Computed properties of Zn2Pb2SbPAs2 (P1)

Zn2Pb2SbPAs2 was modelled from MgSnPAs (Cc) by making a 2 + 2 superlattice of P and Sb (001) planes ({001} on the underlying tetragonal axes), then replacing Sn by Pb, then replacing Mg by Zn.

Method
VASP relaxed the cell in r2SCAN, with PBE PAW potentials (P, Zn, As, Sb, Pb_d), a 450 eV cutoff, Gaussian smearing of 0.1 eV. A copy was also relaxed with PBEsol (VASP).

Computing times, on virtual CPUs of a shared Intel Xeon server
Method | k-points | One run
r2SCAN (VASP) | 5×5×3 | 4.7 min on 16 CPUs
PBEsol (VASP) | 5×5×3 | 2.7 min on 8 CPUs
One run is the wall time to compute the 16-atom cell from scratch, at fixed geometry with those k-points, plus any analysis of its bands, orbitals and charges, which differs between methods.

The formation energy's elemental references include orthorhombic P. The density of states is a broadened average over interpolated bands, and can be 20% or more from the value at the Fermi level itself.

Properties
Property | Method and value
Formation energy (eV/atom) | r2SCAN gives −0.071, PBEsol gives 0.056
Volume per atom (Å³) | r2SCAN gives 27.41, PBEsol gives 26.99
Density of states within 0.4 eV of E_F (states/eV per atom) | r2SCAN gives 0.11, PBEsol gives 0.16

It has no band gap in r2SCAN.

Stability
At 0 K, the machine-learned potential PET-OMAD-S finds no imaginary vibration in a supercell of 64 atoms.

Structure
The crystal is triclinic, P1 (No. 1), with a = 5.997 Å, b = 6.016 Å, c = 12.155 Å, α = 90.2°, β = 90.0°, γ = 90.0°. Its sites are Zn (0.133, 0.864, 0.0000), (0.630, 0.412, 0.4997), (0.134, 0.404, 0.2288), (0.632, 0.861, 0.7717); Sb (0.890, 0.181, 0.3699), (0.437, 0.127, 0.6302); P (0.377, 0.655, 0.8816), (0.905, 0.637, 0.1181); As (0.343, 0.128, 0.1189), (0.843, 0.639, 0.6325), (0.377, 0.591, 0.3676), (0.887, 0.095, 0.8813); Pb (0.626, 0.877, 0.2433), (0.127, 0.385, 0.7561), (0.133, 0.868, 0.5004), (0.631, 0.380, 0.0001).